Relaxed structures from a DFT study of Sb on Se's site in GeSe2 (I-42d)

They can include metastable forms and reference structures, such as a clean host or a free molecule. Learned potentials proposed many of the starting structures, and made any amorphous part.

A periodic cell (Ge16SbSe31, charge +1), relaxed in r2SCAN+rVV10:
48
Lattice="-11.5864 0 0 0 -11.5864 0 -5.7932 -5.7932 9.6418" pbc="T T T"
Ge -5.919 -11.491 0.131
Se -1.55 -1.484 1.124
Se -4.399 -10.087 1.24
Se -1.303 -7.33 1.151
Se -7.21 -7.158 1.237
Se -10.171 -4.303 1.188
Se -4.306 -4.33 1.179
Se -7.238 -1.56 1.208
Sb -9.6 -10.819 1.509
Ge -11.329 -8.727 2.309
Ge -11.722 -2.937 2.332
Ge -5.742 -2.946 2.436
Ge -5.747 -8.552 2.458
Se -12.918 -10.067 3.541
Se -4.324 -13.064 3.627
Se -10.335 -12.997 3.609
Se -10.148 -7.157 3.649
Se -4.227 -7.172 3.612
Se -13.051 -4.387 3.628
Se -7.31 -4.31 3.589
Se -7.156 -9.965 3.744
Ge -8.688 -14.383 4.775
Ge -14.356 -8.648 4.776
Ge -14.484 -2.934 4.846
Ge -8.729 -8.563 4.887
Se -7.241 -12.945 5.948
Se -4.215 -10.175 5.893
Se -10.15 -10.105 6.005
Se -4.408 -4.343 6.016
Se -10.151 -4.221 6.004
Se -12.994 -13.155 6.08
Se -12.997 -7.15 6.061
Se -7.312 -7.177 6.143
Ge -14.409 -11.6 7.18
Ge -8.694 -11.547 7.202
Ge -14.66 -5.904 7.193
Ge -8.722 -5.638 7.263
Se -16.111 -7.46 8.164
Se -15.923 -12.984 8.374
Se -10.11 -13.007 8.425
Se -13.013 -10.139 8.404
Se -7.232 -10.131 8.402
Se -10.316 -7.013 8.393
Se -7.189 -15.935 8.526
Se -13.579 -15.979 8.83
Ge -11.551 -11.555 9.614
Ge -5.781 -11.568 9.6
Ge -5.767 -5.972 9.561

A periodic cell (Ge16SbSe31, atomic moments summing to 0.5 μB), relaxed in r2SCAN+rVV10:
48
Lattice="-11.5864 0 0 0 -11.5864 0 -5.7932 -5.7932 9.6418" pbc="T T T"
Ge -5.831 -11.561 0.007
Se -1.479 -1.496 1.13
Se -4.392 -10.129 1.225
Se -7.231 -7.221 1.224
Se -1.407 -7.236 1.227
Se -4.366 -4.352 1.209
Se -10.161 -4.336 1.188
Se -7.248 -1.476 1.182
Sb -9.758 -10.336 1.369
Ge -11.493 -8.657 2.419
Ge -5.78 -8.64 2.443
Ge -11.64 -2.907 2.369
Ge -5.8 -2.903 2.412
Se -10.215 -13.036 3.611
Se -4.347 -13.043 3.597
Se -13.019 -10.086 3.587
Se -4.307 -7.224 3.621
Se -13.054 -4.352 3.604
Se -7.266 -4.328 3.614
Se -7.187 -10.041 3.744
Se -10.167 -7.157 3.726
Ge -8.71 -14.451 4.801
Ge -14.468 -8.706 4.814
Ge -2.902 -2.9 4.805
Ge -8.71 -8.597 4.888
Se -13.038 -13.054 6.017
Se -7.269 -13.008 5.995
Se -4.323 -10.182 5.998
Se -10.138 -10.115 6.036
Se -13.035 -7.242 6.003
Se -10.144 -4.279 6.044
Se -4.347 -4.341 6.001
Se -7.264 -7.191 6.099
Ge -14.475 -11.611 7.221
Ge -8.703 -11.577 7.226
Ge -14.524 -5.844 7.184
Ge -8.703 -5.709 7.264
Se -16.009 -7.311 8.27
Se -13.085 -15.953 8.397
Se -15.943 -13.041 8.425
Se -10.137 -13.025 8.442
Se -13.046 -10.153 8.426
Se -7.238 -10.155 8.419
Se -10.161 -7.175 8.44
Se -7.227 -15.92 8.475
Ge -11.591 -11.58 9.629
Ge -5.797 -11.591 9.634
Ge -17.352 -5.841 9.608

A periodic cell (Ge16SbSe31, atomic moments summing to 0.5 μB), relaxed in r2SCAN+rVV10:
48
Lattice="-11.5864 0 0 0 -11.5864 0 -5.7932 -5.7932 9.6418" pbc="T T T"
Ge -5.803 -5.803 0.012
Ge -0.034 -5.781 0.027
Se -1.421 -1.475 1.117
Sb -9.761 -10.177 1.224
Se -4.404 -10.148 1.204
Se -7.253 -7.229 1.241
Se -1.448 -7.222 1.248
Se -10.15 -4.355 1.221
Se -4.373 -4.35 1.219
Se -7.256 -1.473 1.165
Ge -11.542 -8.666 2.426
Ge -5.813 -8.69 2.434
Ge -11.592 -2.875 2.382
Ge -5.806 -2.888 2.41
Se -10.157 -13 3.591
Se -4.349 -13.022 3.586
Se -13.024 -10.136 3.582
Se -4.334 -7.273 3.611
Se -13.021 -4.309 3.616
Se -7.256 -4.309 3.628
Se -7.211 -10.1 3.736
Se -10.175 -7.188 3.726
Ge -8.703 -14.439 4.815
Ge -2.902 -8.748 4.8
Ge -2.909 -2.883 4.798
Ge -8.721 -8.642 4.876
Se -13.06 -13.057 6.045
Se -7.264 -13.014 6.036
Se -4.338 -10.2 6.014
Se -13.043 -7.288 5.977
Se -4.335 -4.362 5.975
Se -10.147 -4.287 6.033
Se -10.144 -10.138 6.051
Se -7.27 -7.21 6.059
Ge -14.499 -5.855 7.155
Ge -8.701 -5.734 7.238
Ge -14.49 -11.612 7.253
Ge -8.707 -11.583 7.258
Se -13.021 -15.983 8.332
Se -15.971 -7.31 8.279
Se -7.226 -15.933 8.438
Se -15.983 -13.033 8.445
Se -13.043 -10.16 8.446
Se -10.118 -7.215 8.441
Se -10.141 -13.039 8.466
Se -7.266 -10.134 8.456
Ge -17.319 -5.821 9.576
Ge -11.608 -5.809 9.616

A periodic cell (Ge16SbSe31, charge -1), relaxed in r2SCAN+rVV10:
48
Lattice="-11.5864 0 0 0 -11.5864 0 -5.7932 -5.7932 9.6418" pbc="T T T"
Ge -11.634 -5.995 0.142
Sb -9.924 -9.842 1.048
Se -1.472 -1.423 1.107
Se -4.423 -10.091 1.164
Se -7.246 -7.155 1.21
Se -10.218 -4.369 1.179
Se -4.373 -4.28 1.191
Se -7.295 -1.386 1.182
Se -1.605 -7.099 1.5
Ge -11.649 -2.866 2.338
Ge -5.825 -8.623 2.404
Ge -5.827 -2.832 2.374
Ge -11.69 -8.651 2.519
Se -10.212 -12.996 3.555
Se -4.418 -12.981 3.615
Se -7.256 -10.053 3.649
Se -4.353 -7.212 3.573
Se -7.301 -4.273 3.555
Se -13.11 -4.242 3.59
Se -13.093 -10.161 3.688
Se -10.26 -7.189 3.803
Ge -8.745 -14.425 4.77
Ge -2.929 -14.379 4.84
Ge -2.974 -8.704 4.824
Ge -8.726 -8.623 4.864
Se -4.392 -4.313 5.942
Se -7.288 -13.002 5.973
Se -4.471 -10.035 6.012
Se -13.094 -7.209 5.955
Se -10.185 -4.27 5.988
Se -13.181 -12.918 6.084
Se -10.129 -10.123 6.06
Se -7.289 -7.219 6.099
Ge -14.564 -5.8 7.138
Ge -8.704 -11.594 7.247
Ge -8.75 -5.714 7.218
Ge -14.746 -11.57 7.393
Se -13.105 -15.923 8.341
Se -13.033 -10.093 8.349
Se -16.025 -7.243 8.293
Se -7.281 -15.905 8.418
Se -7.11 -10.294 8.426
Se -10.241 -7.171 8.369
Se -10.158 -12.992 8.479
Se -15.892 -13.375 8.844
Ge -11.658 -17.327 9.605
Ge -5.768 -17.331 9.594
Ge -11.627 -11.491 9.602

A periodic cell (Ge16SbSe31, charge -1), relaxed in r2SCAN+rVV10:
48
Lattice="-11.5864 0 0 0 -11.5864 0 -5.7932 -5.7932 9.6418" pbc="T T T"
Ge -0.008 -5.896 0.013
Se -1.444 -1.561 1.047
Se -4.331 -10.183 1.145
Sb -9.811 -10.117 1.116
Se -7.213 -7.301 1.158
Se -10.15 -4.393 1.153
Se -4.33 -4.404 1.17
Se -7.228 -1.46 1.162
Se -1.476 -7.191 1.311
Ge -11.59 -2.909 2.321
Ge -5.781 -2.932 2.343
Ge -11.546 -8.728 2.378
Ge -5.763 -8.735 2.371
Se -10.1 -13.046 3.482
Se -7.236 -4.363 3.543
Se -4.336 -13.085 3.557
Se -13.023 -10.161 3.59
Se -7.18 -10.143 3.649
Se -4.324 -7.296 3.571
Se -13.012 -4.341 3.581
Se -10.174 -7.249 3.698
Ge -8.706 -2.928 4.742
Ge -2.903 -8.766 4.783
Ge -8.689 -8.694 4.804
Ge -2.884 -2.92 4.784
Se -7.243 -13.085 5.947
Se -13.041 -7.3 5.949
Se -13.057 -13.057 6.008
Se -10.107 -10.196 5.982
Se -4.368 -10.189 5.993
Se -7.238 -7.296 6.036
Se -10.123 -4.368 5.97
Se -4.322 -4.389 5.96
Ge -14.529 -11.633 7.231
Ge -8.671 -11.65 7.177
Ge -14.485 -5.869 7.157
Ge -8.686 -5.814 7.199
Se -12.978 -16.006 8.306
Se -15.948 -7.316 8.285
Se -7.213 -16.017 8.406
Se -10.118 -13.078 8.399
Se -13.007 -10.193 8.386
Se -7.184 -10.247 8.367
Se -10.162 -7.289 8.357
Se -15.859 -13.141 8.528
Ge -11.57 -11.633 9.596
Ge -17.303 -5.84 9.614
Ge -11.568 -5.84 9.578

A periodic cell (Ge32SbSe63, charge +1), relaxed in r2SCAN+rVV10:
96
Lattice="0 -11.5864 -9.6418 -11.5864 0 -9.6418 11.5864 0 -9.6418" pbc="T T T"
Se -1.373 -10.14 -25.343
Ge -2.833 -8.691 -24.152
Se -4.323 -10.11 -22.953
Se 1.471 -10.1 -22.887
Se -1.429 -7.244 -22.911
Ge 2.887 -11.554 -21.664
Ge -2.958 -11.532 -21.653
Se 4.347 -10.135 -20.461
Se -4.352 -7.233 -20.496
Se 1.468 -7.202 -20.461
Se -1.462 -4.361 -20.517
Se -1.491 -10.125 -20.443
Se -7.827 -10.189 -20.075
Ge -0.017 -11.572 -19.272
Ge -0.014 -5.778 -19.288
Ge 5.805 -5.795 -19.252
Ge 0.01 -0.21 -19.33
Ge -5.948 -11.508 -19.165
Se 7.24 -10.152 -18.077
Se -4.427 -10.094 -18.061
Se 1.428 -10.124 -18.081
Se -1.442 -7.212 -18.065
Se -4.339 -4.333 -18.082
Se -1.556 -1.54 -18.136
Se -7.227 -7.178 -18.04
Se 4.361 -7.229 -18.044
Se 1.392 -4.321 -18.035
Sb -9.63 -10.854 -17.721
Ge -11.341 -8.797 -16.884
Ge -0.007 -8.676 -16.874
Ge 5.806 -8.698 -16.871
Ge -5.776 -2.888 -16.868
Ge -0.142 -2.942 -16.885
Ge -5.766 -8.576 -16.816
Ge 5.821 -2.947 -16.834
Se -1.489 -10.106 -15.697
Se 4.343 -10.141 -15.683
Se 1.444 -7.255 -15.652
Se 7.286 -7.263 -15.705
Se 4.262 -4.317 -15.682
Se -10.108 -7.212 -15.599
Se -4.289 -7.173 -15.634
Se -1.483 -4.351 -15.552
Se -7.206 -4.309 -15.628
Se -4.353 -1.449 -15.63
Se 1.215 -1.411 -15.588
Se -7.154 -10.029 -15.549
Ge 2.897 -8.71 -14.472
Ge 8.685 -2.91 -14.475
Ge 2.891 -2.826 -14.468
Ge -2.875 -8.659 -14.434
Ge -8.659 -8.599 -14.364
Ge -2.954 -2.895 -14.383
Se 1.388 -10.122 -13.291
Se -10.088 -4.384 -13.305
Se 7.25 -4.357 -13.272
Se 1.472 -4.314 -13.273
Se 4.326 -1.373 -13.294
Se -4.311 -10.094 -13.216
Se 4.352 -7.29 -13.249
Se -1.439 -7.231 -13.206
Se -4.365 -4.348 -13.158
Se -7.277 -1.374 -13.24
Se -7.19 -7.225 -13.141
Se -1.532 -1.474 -13.124
Ge 2.936 -5.786 -12.083
Ge 8.693 -5.815 -12.08
Ge -8.66 -5.759 -12.006
Ge -2.886 -5.794 -11.992
Se -10.33 -1.669 -11.105
Se 1.448 -7.204 -10.895
Se 4.35 -4.337 -10.859
Se 1.425 -1.418 -10.857
Se 7.219 -1.435 -10.896
Se -4.577 -1.291 -10.874
Se -1.388 -10.222 -10.802
Se -4.319 -7.24 -10.784
Se -1.44 -4.365 -10.777
Se -7.241 -4.325 -10.774
Ge 5.81 -5.767 -9.658
Ge 0.034 -5.802 -9.609
Ge 5.802 -0.005 -9.642
Se -1.274 -7.385 -8.436
Se -4.326 -4.353 -8.415
Se 1.463 -4.329 -8.427
Se -7.263 -1.555 -8.413
Se 4.365 -1.456 -8.438
Se -1.448 -1.435 -8.421
Ge -0.001 -2.897 -7.235
Se -1.444 -4.342 -6.036
Se -4.375 -1.464 -6.005
Se 1.441 -1.45 -6.03
Ge 2.907 -2.87 -4.826
Se -1.472 -1.438 -3.669
Ge 2.691 -0.099 -2.439
Ge -2.878 0.001 -2.415

A periodic cell (Ge32SbSe63, atomic moments summing to 0.5 μB), relaxed in r2SCAN+rVV10:
96
Lattice="0 -11.5864 -9.6418 -11.5864 0 -9.6418 11.5864 0 -9.6418" pbc="T T T"
Se -1.436 -10.095 -25.304
Ge -2.902 -8.697 -24.092
Se -4.354 -10.141 -22.886
Se 1.478 -10.115 -22.883
Se -1.471 -7.242 -22.883
Ge -2.91 -11.584 -21.687
Ge 2.899 -11.581 -21.68
Se -7.263 -10.185 -20.533
Se -1.461 -10.147 -20.483
Se 4.34 -10.142 -20.47
Se -4.363 -7.235 -20.492
Se 1.453 -7.211 -20.48
Se -1.466 -4.348 -20.484
Ge -5.801 -11.583 -19.281
Ge -0.003 -11.581 -19.285
Ge 5.802 -11.582 -19.282
Ge -0.01 -5.784 -19.282
Se -4.371 -10.124 -18.079
Se 1.44 -10.135 -18.083
Se 7.243 -10.134 -18.081
Se -7.232 -7.237 -18.06
Se -1.439 -7.242 -18.079
Se 4.367 -7.233 -18.076
Se -4.356 -4.355 -18.084
Se 1.428 -4.35 -18.061
Se -1.449 -1.485 -18.137
Sb -9.747 -10.234 -17.999
Ge -5.777 -8.661 -16.85
Ge 0.002 -8.69 -16.873
Ge 5.798 -8.692 -16.873
Ge -5.786 -2.901 -16.877
Ge -0.033 -2.901 -16.887
Ge 5.791 -2.89 -16.865
Ge -11.5 -8.66 -16.822
Se -1.45 -10.121 -15.665
Se 4.343 -10.135 -15.68
Se 1.448 -7.253 -15.664
Se 7.231 -7.257 -15.653
Se -4.324 -7.226 -15.659
Se -7.235 -4.349 -15.689
Se 4.318 -4.317 -15.68
Se -4.335 -1.459 -15.681
Se 1.395 -1.45 -15.652
Se -7.206 -10.061 -15.57
Se -1.453 -4.338 -15.649
Se -10.175 -7.155 -15.513
Ge -2.887 -8.678 -14.451
Ge 2.901 -8.698 -14.47
Ge -8.672 -2.908 -14.48
Ge -2.907 -2.898 -14.457
Ge 2.887 -2.881 -14.458
Ge 8.681 -2.893 -14.462
Ge -8.686 -8.605 -14.394
Se -4.336 -10.12 -13.255
Se 1.461 -10.136 -13.259
Se 4.333 -7.241 -13.262
Se -10.1 -4.342 -13.251
Se 7.243 -4.341 -13.253
Se -7.219 -1.444 -13.318
Se 4.332 -1.447 -13.251
Se -7.212 -7.221 -13.173
Se -1.45 -7.229 -13.249
Se -4.338 -4.342 -13.237
Se 1.454 -4.341 -13.25
Se -1.474 -1.448 -13.247
Ge -2.893 -11.577 -12.057
Ge 2.891 -5.805 -12.051
Ge -8.667 -5.761 -12.01
Ge -2.892 -5.789 -12.037
Ge 8.679 -5.794 -12.047
Se -10.191 -1.531 -11.011
Se 1.44 -1.437 -10.852
Se 7.23 -1.431 -10.867
Se -1.432 -10.179 -10.837
Se -4.33 -7.227 -10.823
Se 1.424 -7.243 -10.846
Se -1.435 -4.353 -10.842
Se 4.321 -4.362 -10.834
Se -7.23 -4.318 -10.804
Se -4.355 -1.437 -10.833
Ge -11.529 -0.056 -9.678
Ge -5.78 -5.78 -9.631
Ge -0.004 -5.794 -9.617
Ge 5.787 -5.793 -9.645
Se -1.408 -7.228 -8.374
Se -4.349 -4.331 -8.421
Se 1.442 -4.332 -8.441
Se -7.241 -1.445 -8.435
Se -1.44 -1.439 -8.431
Se 4.364 -1.447 -8.436
Ge -0.005 -2.898 -7.232
Se -1.459 -4.332 -6.03
Se -4.358 -1.45 -6.017
Se 1.449 -1.469 -6.025
Se -1.467 -1.447 -3.627
Ge 2.88 -0.065 -2.463

A periodic cell (Ge32SbSe63, charge -1), relaxed in r2SCAN+rVV10:
96
Lattice="0 -11.5864 -9.6418 -11.5864 0 -9.6418 11.5864 0 -9.6418" pbc="T T T"
Ge -0.046 -8.699 -26.405
Se -1.479 -10.166 -25.198
Ge -2.941 -8.738 -24.034
Ge 2.903 -8.655 -24.049
Se 1.485 -10.145 -22.863
Se -1.5 -7.256 -22.871
Se -4.38 -10.184 -22.826
Ge 8.661 -11.581 -21.686
Se -7.239 -10.186 -20.561
Se -1.454 -10.181 -20.472
Se 4.34 -10.169 -20.452
Se -4.351 -7.221 -20.455
Se 1.458 -7.219 -20.495
Se -1.459 -4.357 -20.494
Ge -11.513 -11.584 -19.321
Ge -5.805 -11.585 -19.281
Ge -0.003 -5.792 -19.292
Sb -9.869 -9.896 -18.228
Se -1.431 -1.458 -18.164
Se -4.361 -10.137 -18.08
Se 1.444 -10.149 -18.084
Se 7.25 -10.142 -18.066
Se -1.436 -7.258 -18.102
Se 4.376 -7.243 -18.078
Se -4.347 -4.364 -18.079
Se 1.429 -4.348 -18.083
Se -7.208 -7.228 -18.023
Ge 0.008 -8.694 -16.882
Ge 5.793 -8.71 -16.862
Ge -5.766 -2.915 -16.868
Ge -0.014 -2.867 -16.913
Ge -5.758 -8.67 -16.839
Se 1.445 -1.396 -15.769
Se -1.434 -10.151 -15.69
Se 4.311 -10.124 -15.687
Se -4.273 -7.25 -15.662
Se 1.438 -7.254 -15.673
Se -7.213 -4.36 -15.673
Se -1.434 -4.332 -15.692
Se 4.325 -4.307 -15.686
Se -7.191 -10.088 -15.587
Se 7.204 -7.287 -15.6
Se -4.319 -1.488 -15.643
Se -10.218 -7.228 -15.481
Ge -2.86 -8.718 -14.453
Ge -8.666 -2.922 -14.483
Ge 2.861 -2.85 -14.5
Ge 8.673 -2.886 -14.458
Ge 2.91 -8.662 -14.446
Ge -2.87 -2.929 -14.445
Se 1.465 -10.159 -13.298
Se -4.348 -10.136 -13.281
Se -1.415 -7.276 -13.253
Se -10.102 -4.345 -13.252
Se 1.424 -4.245 -13.292
Se -7.222 -1.452 -13.321
Se 4.342 -1.438 -13.288
Se -7.213 -7.243 -13.202
Se 4.263 -7.168 -13.242
Se -4.288 -4.383 -13.219
Se 7.225 -4.328 -13.248
Se -1.447 -1.504 -13.197
Ge -8.663 -5.782 -12.038
Ge -2.843 -5.841 -12.028
Ge 8.659 -5.79 -12.043
Ge -2.9 -0.04 -12.027
Ge 2.914 -0.026 -12.037
Ge 2.694 -5.834 -11.942
Se -10.181 -1.501 -10.986
Se -1.454 -10.183 -10.858
Se 4.331 -4.37 -10.888
Se 7.203 -1.453 -10.866
Se -4.319 -7.255 -10.827
Se -1.273 -4.532 -10.837
Se -7.221 -4.351 -10.82
Se -4.356 -1.46 -10.81
Se 1.464 -1.465 -10.828
Se 1.538 -7.577 -10.47
Ge 5.758 -5.766 -9.655
Ge -5.763 -5.8 -9.635
Ge 0.011 -0.026 -9.634
Ge 5.805 -0.011 -9.615
Ge -0.002 -6.033 -9.487
Se 1.427 -4.43 -8.432
Se -4.336 -4.344 -8.431
Se -1.428 -1.481 -8.44
Se -7.25 -1.428 -8.433
Se 4.37 -1.446 -8.391
Se -1.561 -7.166 -8.149
Ge 0 -2.957 -7.247
Ge -5.801 -2.894 -7.246
Se 1.45 -1.51 -6.051
Se -1.477 -4.34 -6.009
Se -4.355 -1.456 -6.04
Se -1.486 -1.441 -3.614
Ge 2.882 -0.057 -2.472

A periodic cell (Ge16SbSe31, charge -1), relaxed in r2SCAN+rVV10:
48
Lattice="-11.5864 0 0 0 -11.5864 0 -5.7932 -5.7932 9.6418" pbc="T T T"
Ge -11.607 -5.921 0.061
Sb -9.845 -10.033 1.079
Se -1.447 -1.513 1.054
Se -4.379 -10.168 1.16
Se -7.23 -7.26 1.175
Se -10.166 -4.389 1.175
Se -4.359 -4.374 1.188
Se -7.249 -1.458 1.169
Se -1.505 -7.191 1.367
Ge -11.601 -2.881 2.321
Ge -11.584 -8.729 2.426
Ge -5.796 -8.707 2.387
Ge -5.803 -2.912 2.373
Se -10.123 -13.023 3.504
Se -4.361 -13.046 3.572
Se -13.054 -10.193 3.609
Se -4.338 -7.295 3.584
Se -7.261 -4.352 3.564
Se -13.018 -4.297 3.592
Se -7.207 -10.112 3.677
Se -10.211 -7.231 3.731
Ge -2.921 -8.777 4.791
Ge -8.714 -8.667 4.834
Ge -8.717 -2.9 4.759
Ge -2.904 -2.885 4.792
Se -13.062 -7.28 5.934
Se -4.341 -4.375 5.947
Se -7.257 -13.06 5.97
Se -13.09 -13.038 6.032
Se -10.119 -10.183 6.013
Se -4.402 -10.173 5.999
Se -10.154 -4.327 5.983
Se -7.265 -7.267 6.062
Ge -14.514 -5.867 7.142
Ge -8.681 -11.633 7.211
Ge -8.711 -5.769 7.211
Ge -14.572 -11.621 7.269
Se -13.03 -15.997 8.315
Se -15.991 -7.31 8.264
Se -7.237 -15.972 8.416
Se -10.137 -13.063 8.421
Se -7.173 -10.255 8.408
Se -13.025 -10.165 8.395
Se -10.183 -7.251 8.367
Se -15.853 -13.175 8.613
Ge -11.588 -11.601 9.6
Ge -17.31 -5.809 9.592
Ge -11.607 -5.821 9.586

A periodic cell (Ge32SbSe63, charge -1), relaxed in r2SCAN+rVV10:
96
Lattice="0 -11.5864 -9.6418 -11.5864 0 -9.6418 11.5864 0 -9.6418" pbc="T T T"
Se -1.458 -10.119 -25.283
Ge -2.924 -8.729 -24.093
Ge 2.892 -8.643 -24.065
Se 1.475 -10.144 -22.888
Se -1.498 -7.258 -22.893
Se -4.365 -10.146 -22.84
Ge 8.67 -11.567 -21.68
Se -7.2 -10.204 -20.572
Se -1.45 -10.166 -20.485
Se 4.341 -10.167 -20.471
Se -4.364 -7.239 -20.483
Se 1.45 -7.22 -20.495
Se -1.468 -4.362 -20.486
Ge -0.002 -5.79 -19.286
Se -1.433 -1.51 -18.185
Sb -9.788 -10.084 -18.135
Se -4.359 -10.137 -18.079
Se 1.435 -10.142 -18.082
Se 7.25 -10.145 -18.076
Se -7.225 -7.252 -18.051
Se -1.436 -7.252 -18.09
Se 4.367 -7.248 -18.08
Se -4.359 -4.358 -18.085
Se 1.431 -4.362 -18.065
Ge -11.536 -8.717 -16.862
Ge 0.003 -8.69 -16.873
Ge 5.803 -8.701 -16.873
Ge -5.782 -2.908 -16.871
Ge -0.017 -2.874 -16.905
Ge 5.775 -2.898 -16.878
Ge -5.769 -8.679 -16.845
Se -1.445 -10.131 -15.671
Se 4.336 -10.125 -15.679
Se 1.453 -7.255 -15.671
Se -4.288 -7.242 -15.679
Se -7.23 -4.362 -15.688
Se -1.414 -4.337 -15.658
Se 4.328 -4.334 -15.674
Se -4.323 -1.483 -15.664
Se 1.458 -1.428 -15.73
Se -7.187 -10.084 -15.574
Se 7.205 -7.261 -15.625
Se -10.197 -7.218 -15.534
Ge 2.905 -8.686 -14.454
Ge -8.67 -2.923 -14.476
Ge -2.874 -2.919 -14.455
Ge 2.855 -2.895 -14.482
Ge 8.671 -2.891 -14.46
Ge -2.882 -8.697 -14.445
Se -4.355 -10.143 -13.289
Se 1.475 -10.145 -13.262
Se -1.435 -7.25 -13.25
Se -10.106 -4.355 -13.257
Se 1.419 -4.333 -13.257
Se 7.237 -4.347 -13.253
Se -7.222 -1.452 -13.324
Se 4.318 -1.464 -13.272
Se -7.223 -7.25 -13.194
Se 4.312 -7.219 -13.244
Se -4.315 -4.357 -13.24
Se -1.454 -1.468 -13.236
Ge -8.696 -0.065 -12.092
Ge -8.668 -5.784 -12.035
Ge -2.868 -5.805 -12.041
Ge 2.833 -5.801 -12.021
Ge 8.672 -5.802 -12.048
Ge -2.903 -0.018 -12.043
Ge 2.9 -0.014 -12.049
Se -10.182 -1.507 -10.985
Se -1.379 -4.402 -10.855
Se 4.344 -4.361 -10.86
Se 7.198 -1.45 -10.882
Se -1.433 -10.193 -10.847
Se -4.332 -7.237 -10.849
Se -7.234 -4.346 -10.814
Se -4.316 -1.468 -10.809
Se 1.452 -1.452 -10.838
Se 1.513 -7.315 -10.716
Ge -0.01 -5.873 -9.58
Ge -5.777 -5.8 -9.638
Ge 5.776 -5.798 -9.641
Ge -11.498 -0.009 -9.643
Ge -5.783 -0.016 -9.645
Ge 0 -0.015 -9.637
Ge 5.804 -0.008 -9.631
Se -4.352 -4.36 -8.413
Se 1.429 -4.352 -8.446
Se -1.435 -1.457 -8.422
Se 4.363 -1.452 -8.421
Se -7.247 -1.417 -8.422
Se -1.469 -7.171 -8.277
Ge -0.005 -2.924 -7.226
Se -1.476 -4.339 -6.02
Se -4.366 -1.458 -6.03
Se 1.448 -1.49 -6.021
Se -1.496 -1.449 -3.607

A periodic cell (Ge16SbSe31, charge +1), relaxed in r2SCAN+rVV10:
48
Lattice="-11.5864 0 0 0 -11.5864 0 -5.7932 -5.7932 9.6418" pbc="T T T"
Ge -5.73 -5.793 0.068
Ge -0.155 -5.789 0.159
Sb -9.65 -9.461 0.797
Se -4.394 -10.198 1.207
Se -10.165 -4.396 1.236
Se -7.219 -1.539 1.196
Se -1.251 -1.308 1.187
Se -7.2 -7.178 1.319
Se -4.315 -4.361 1.293
Se -1.599 -7.183 1.378
Ge -5.884 -8.823 2.412
Ge -11.548 -2.859 2.417
Ge -11.589 -8.579 2.461
Ge -5.77 -2.914 2.481
Se -7.621 -10.172 3.41
Se -12.993 -10.216 3.527
Se -13.006 -4.297 3.611
Se -10.114 -13.038 3.659
Se -4.328 -13.026 3.653
Se -7.226 -4.351 3.674
Se -4.462 -7.498 3.765
Se -10.286 -7.136 3.851
Ge -14.451 -8.904 4.841
Ge -14.47 -2.907 4.832
Ge -8.668 -14.487 4.863
Ge -8.823 -8.665 4.874
Se -13.024 -7.362 5.938
Se -7.261 -12.998 6.046
Se -7.249 -7.334 6.032
Se -4.302 -4.418 5.982
Se -13.007 -13.154 6.143
Se -4.289 -10.318 6.146
Se -10.194 -10.178 6.09
Se -10.1 -4.348 6.086
Ge -14.467 -5.941 7.132
Ge -8.658 -5.84 7.246
Ge -8.718 -11.597 7.275
Ge -14.425 -11.747 7.368
Se -12.957 -16.093 8.31
Se -15.933 -7.324 8.343
Se -7.214 -15.976 8.416
Se -16.157 -13.175 8.523
Se -10.12 -13.058 8.508
Se -13.077 -10.214 8.547
Se -7.238 -10.146 8.451
Se -10.067 -7.31 8.474
Ge -17.15 -17.275 9.567
Ge -11.56 -5.909 9.632
